RuNbS4 (P-6m2)

This crystal was modelled from FeNbS4 (P-6m2; itself made from MoS2 by substitution) by replacing Fe by Ru.

The geometry is from rVV10 (VASP, 500 eV cutoff) under symmetry constraints.

Computing times, on virtual CPUs of a shared Intel Xeon (Granite Rapids) server
Method | k-points | One run
rVV10 (VASP) | 12×12×3 | not given
SCAN (GPAW) | 12×12×3 | 2.4 min on 4 CPUs
One run is the wall time to compute the 6-atom cell from scratch, at fixed geometry with those k-points, plus any analysis of its bands, orbitals and charges, which differs between methods.

A machine-learned potential finds that this structure, once disturbed, distorts and gains at least 26 meV per atom. The density of states is a broadened average over interpolated bands, and can be 20% or more from the value at the Fermi level itself. The formation energy's elemental references include the S8 molecule. The geometry comes from the rVV10 functional, which tends to make lattice constants too large, by up to about 3%.

Method | Formation energy (eV/atom) | Volume per atom (Å³) | Density of states at E_F (states/eV per atom)
rVV10 | −0.717 | 19.10 | 0.80

It has no band gap in rVV10, and the states at the Fermi level are mainly Ru d, Nb d and S p. Local-orbital LDA in the program SIESTA disagrees on the volume per atom, giving 17.31 Å³.

At 0 K, rVV10 in our DFT code finds no imaginary vibration at the zone centre.

The crystal is hexagonal (P-6m2). Its primitive cell in extended XYZ format, in Å:
6
Lattice="3.3584 0 0 -1.6792 2.9085 0 0 0 11.7311" pbc="T T T"
S 1.679 0.969 4.288
S 0 1.939 1.428
S 1.679 0.969 7.443
S 0 1.939 10.303
Ru 1.679 0.969 0
Nb 0 1.939 5.866